Relaxed structures: Mo4ReS9Te

Sheets with different numbers of layers were taken from layered Mo4ReS9Te, stacked as in the bulk. Each sheet stands free in vacuum, and its atoms and in-plane lattice relaxed.

A sheet of Mo4ReS9Te (Cm), 1 layer, spin-polarized, relaxed in r2SCAN+D3(BJ):
15
Lattice="13.9277 -0.0027 0 -0.376 3.2173 0 0 0 16.5317" pbc="T T F"
S 12.828 1.499 6.493
S 9.864 2.783 6.492
S 1.852 0.217 6.584
S 7.346 0.859 6.566
S 4.391 2.144 6.704
Mo 10.986 1.284 8.014
Re 8.074 2.574 8.056
Mo 13.519 3.211 8.052
Mo 5.571 0.651 8.162
Mo 2.488 1.921 8.168
S 7.462 0.872 9.602
S 12.781 1.494 9.575
S 9.906 2.788 9.552
S 1.721 0.201 9.663
Te 4.392 2.144 10.11

A sheet of Mo4ReS9Te (Cm), 1 layer, spin-polarized, relaxed in rVV10:
15
Lattice="14.1333 -0.0024 0 -0.3815 3.2641 0 0 0 16.5317" pbc="T T F"
S 13.023 1.522 6.472
S 10.011 2.824 6.471
S 1.881 0.22 6.564
S 7.451 0.871 6.552
S 4.452 2.175 6.686
Mo 11.156 1.304 8.011
Re 8.193 2.612 8.053
Mo 13.722 3.258 8.051
Mo 5.645 0.66 8.161
Mo 2.524 1.949 8.17
S 7.566 0.884 9.611
S 12.974 1.516 9.594
S 10.054 2.829 9.568
S 1.747 0.204 9.685
Te 4.453 2.175 10.147

A sheet of Mo4ReS9Te (Cm), 2 layers, spin-polarized, relaxed in r2SCAN+D3(BJ):
30
Lattice="13.9182 -0.0022 0 -0.3756 3.2139 0 0 0 22.8699" pbc="T T F"
S 1.811 0.212 6.544
S 7.374 0.862 6.547
S 12.796 1.496 6.52
S 9.873 2.783 6.525
S 4.381 2.141 6.628
Mo 5.564 0.65 8.093
Mo 10.972 1.282 8.06
Mo 2.48 1.919 8.105
Re 8.07 2.572 8.061
Mo 13.503 3.207 8.066
S 1.749 0.204 9.631
S 7.421 0.867 9.59
S 12.781 1.494 9.609
S 9.879 2.784 9.598
Te 4.385 2.141 10.019
S 5.487 0.641 12.895
S 2.495 1.921 12.858
S 8.023 2.567 12.935
S 13.525 3.21 12.884
S 10.938 1.278 13.017
Mo 3.623 0.423 14.381
Re 0.688 1.709 14.396
Mo 6.164 2.349 14.444
Mo 9.051 1.058 14.509
Mo 11.749 3.002 14.476
S 0.079 0.009 15.94
S 2.518 1.923 15.907
S 5.41 0.632 15.964
S 7.933 2.556 16.026
Te 10.964 1.281 16.435

A sheet of Mo4ReS9Te (Cm), 2 layers, spin-polarized, relaxed in rVV10:
30
Lattice="14.1254 -0.0013 0 -0.381 3.2601 0 0 0 22.8699" pbc="T T F"
S 1.835 0.215 6.509
S 7.492 0.876 6.518
S 12.99 1.518 6.495
S 10.03 2.825 6.501
S 4.445 2.172 6.591
Mo 5.648 0.66 8.071
Mo 11.143 1.302 8.058
Mo 2.516 1.946 8.09
Re 8.198 2.61 8.052
Mo 13.708 3.255 8.06
S 1.781 0.208 9.643
S 7.529 0.88 9.595
S 12.979 1.517 9.629
S 10.029 2.824 9.618
Te 4.453 2.173 10.036
S 2.533 1.948 12.849
S 5.571 0.651 12.893
S 8.135 2.603 12.918
S 13.721 3.256 12.866
S 11.092 1.296 12.994
Mo 3.679 0.43 14.397
Re 0.692 1.733 14.4
Mo 9.183 1.073 14.515
Mo 6.258 2.384 14.461
Mo 11.913 3.045 14.473
S 2.546 1.95 15.939
S 0.066 0.008 15.956
S 5.492 0.642 16.003
S 8.056 2.594 16.059
Te 11.123 1.3 16.476
